Relaxed structures: Ag5Cu3

In Ag5Cu3, one Cu atom in 9 (12-fold site) was replaced by Li, Mn or Co. All runs used one cell of 24 atoms, in which the atoms and the lattice relaxed.

Li substituting for Cu (12-fold site) in Ag5Cu3 (C2/m), 1 in 9, relaxed in r2SCAN:
{"group": "C2/m", "cell": {"a": 9.541, "b": 8.626, "c": 9.25, "beta": 107.07}, "sites": [["Ag", "2c", 0, 0, 0.5], ["Ag", "4h", 0, 0.3335, 0.5], ["Ag", "4i", 0.0359, 0.5, 0.7781], ["Ag", "4i", 0.2312, 0, 0.3539], ["Ag", "8j", 0.0332, 0.1656, 0.7793], ["Ag", "8j", 0.2315, 0.334, 0.3556], ["Cu", "4g", 0, 0.3355, 0], ["Cu", "4i", 0.2215, 0.5, 0.0963], ["Cu", "8j", 0.2226, 0.1712, 0.0993], ["Li", "2a", 0, 0, 0]]}

Li substituting for Cu (12-fold site) in Ag5Cu3 (C2/m), 1 in 9, relaxed in PBEsol:
{"group": "C2/m", "cell": {"a": 9.42, "b": 8.532, "c": 9.173, "beta": 106.52}, "sites": [["Ag", "2c", 0, 0, 0.5], ["Ag", "4h", 0, 0.3334, 0.5], ["Ag", "4i", 0.0336, 0.5, 0.7765], ["Ag", "4i", 0.2323, 0, 0.3556], ["Ag", "8j", 0.0315, 0.1656, 0.7778], ["Ag", "8j", 0.2326, 0.3338, 0.357], ["Cu", "4g", 0, 0.3353, 0], ["Cu", "4i", 0.2225, 0.5, 0.0991], ["Cu", "8j", 0.224, 0.1703, 0.101], ["Li", "2a", 0, 0, 0]]}

Mn substituting for Cu (12-fold site) in Ag5Cu3 (C2/m), 1 in 9, spin-polarized, relaxed in r2SCAN:
{"group": "C2/m", "cell": {"a": 9.465, "b": 8.584, "c": 9.395, "beta": 105.57}, "sites": [["Ag", "2c", 0, 0, 0.5], ["Ag", "4h", 0, 0.3356, 0.5], ["Ag", "4i", 0.0311, 0.5, 0.7798], ["Ag", "4i", 0.2339, 0, 0.3539], ["Ag", "8j", 0.0303, 0.1684, 0.7709], ["Ag", "8j", 0.2333, 0.3345, 0.3583], ["Cu", "4g", 0, 0.3301, 0], ["Cu", "4i", 0.2237, 0.5, 0.0966], ["Cu", "8j", 0.2265, 0.1721, 0.1017], ["Mn", "2a", 0, 0, 0]]}

Mn substituting for Cu (12-fold site) in Ag5Cu3 (C2/m), 1 in 9, spin-polarized, relaxed in PBEsol:
{"group": "C2/m", "cell": {"a": 9.343, "b": 8.496, "c": 9.302, "beta": 105.28}, "sites": [["Ag", "2c", 0, 0, 0.5], ["Ag", "4h", 0, 0.3351, 0.5], ["Ag", "4i", 0.0293, 0.5, 0.7782], ["Ag", "4i", 0.2352, 0, 0.3563], ["Ag", "8j", 0.0286, 0.1679, 0.7708], ["Ag", "8j", 0.2343, 0.3342, 0.359], ["Cu", "4g", 0, 0.3297, 0], ["Cu", "4i", 0.2251, 0.5, 0.0994], ["Cu", "8j", 0.2268, 0.1698, 0.1029], ["Mn", "2a", 0, 0, 0]]}

Co substituting for Cu (12-fold site) in Ag5Cu3 (C2/m), 1 in 9, spin-polarized, relaxed in r2SCAN:
{"group": "C2/m", "cell": {"a": 9.547, "b": 8.592, "c": 9.289, "beta": 107.08}, "sites": [["Ag", "2c", 0, 0, 0.5], ["Ag", "4h", 0, 0.3336, 0.5], ["Ag", "4i", 0.0359, 0.5, 0.7781], ["Ag", "4i", 0.2308, 0, 0.355], ["Ag", "8j", 0.0357, 0.1675, 0.7773], ["Ag", "8j", 0.231, 0.3335, 0.3557], ["Co", "2a", 0, 0, 0], ["Cu", "4g", 0, 0.3341, 0], ["Cu", "4i", 0.2204, 0.5, 0.0973], ["Cu", "8j", 0.2196, 0.1673, 0.0974]]}

Co substituting for Cu (12-fold site) in Ag5Cu3 (C2/m), 1 in 9, spin-polarized, relaxed in PBEsol:
{"group": "C2/m", "cell": {"a": 9.409, "b": 8.51, "c": 9.185, "beta": 106.69}, "sites": [["Ag", "2c", 0, 0, 0.5], ["Ag", "4h", 0, 0.3338, 0.5], ["Ag", "4i", 0.0332, 0.5, 0.7784], ["Ag", "4i", 0.2325, 0, 0.3562], ["Ag", "8j", 0.034, 0.1664, 0.7761], ["Ag", "8j", 0.2318, 0.3334, 0.3568], ["Co", "2a", 0, 0, 0], ["Cu", "4g", 0, 0.3302, 0], ["Cu", "4i", 0.2213, 0.5, 0.0988], ["Cu", "8j", 0.2208, 0.1654, 0.0991]]}
